Computed properties of CaTiIr (P4/nmm)

CaTiIr was built from CaHfIr (P4/nmm) by replacing Hf by Ti.

How was it computed?
Our DFT code relaxed the cell in r2SCAN, with our DFT code's soft PAW datasets, plane waves to 500 eV, Gaussian smearing of 0.1 eV. A copy was also relaxed with PBEsol (our DFT code).

Computing times, on virtual CPUs of a shared AMD EPYC server
Method | k-points | One run
r2SCAN (our DFT code) | 8×8×5 | 39 s on 1 CPU
PBEsol (our DFT code) | 8×8×5 | 19 s on 1 CPU
rSCAN (VASP) | 8×8×5 | not given
HSE06 (our DFT code) | 7×7×4 | 33 s on 4 CPUs
HSE03+SOC (our DFT code) | 7×7×4 | 80 s on 12 CPUs
One run is the wall time to compute the 6-atom cell from scratch, at fixed geometry with those k-points, plus any analysis of its bands, orbitals and charges, which differs between methods.

The plasma energy is the unscreened one, from the bands' slopes on the Fermi surface, which was sampled on a fine grid of its own, and not on the k-mesh. It is not the plasmon's energy, which is shifted by transitions between bands. Among metals that have been measured, Drude fits to optical data mostly come within 10% of such values for simple and noble metals. They are up to about 40% lower for transition metals and their compounds, and lower still for strongly correlated ones. The mean over directions is a root mean square, and can be far from the value in any one direction: here the values in the basal plane and along c differ by a factor of up to 1.8. Spin-orbit coupling can matter with Ir: in tests on metals with 5d elements, it lowered the plasma energy by 5% typically and 17% at most. The resistivity is only the part that phonons cause in a perfect, ordered crystal, by the Boltzmann equation with harmonic phonons and no thermal expansion. In tests, half of 74 compounds measured 1.1 to 2 times r2SCAN's value, or 1.2 to 2.1 times PBEsol's, in part from their defects. A quarter measured more, carbides often several times as much, and a few about a third less than was computed. Spin-orbit coupling is left out, and can matter with Ir: in tests with Ta, W, Re, Ir and Pt, leaving it out put the resistivity 4 to 36% low. With a mean free path under about 3 nm a real metal's resistivity begins to saturate. That is left out, and may be why PBEsol puts titanium's and vanadium's about 25% high. Vanadium's is 60% high in r2SCAN, which makes its coupling too strong. The mean over directions is the inverse of the mean conductivity, and is near a polycrystal's value.

Where are the atoms?
The crystal is tetragonal, P4/nmm (No. 129, origin choice 1), with a = 4.274 Å, c = 7.273 Å. Its sites are Ca 2c (1/2, 0, 0.355); Ti 2a (0, 0, 0); Ir 2c (0, 1/2, 0.184).

What does the calculation predict?
Property | Method and value
Formation energy (eV/atom) | r2SCAN gives −0.640, PBEsol gives −0.529
Volume per atom (Å³) | r2SCAN gives 22.14, PBEsol gives 21.52
Resistivity from phonons at 300 K (mean over directions), in μΩ cm | r2SCAN gives 93.1, PBEsol gives 72.5
Drude plasma energy (mean over directions), in eV | r2SCAN gives 2.95, PBEsol gives 2.99

It has no band gap in r2SCAN. It has none in HSE06 or HSE03+SOC either.

What is known of its stability?
At 0 K, r2SCAN finds no imaginary vibration in a supercell of 108 atoms.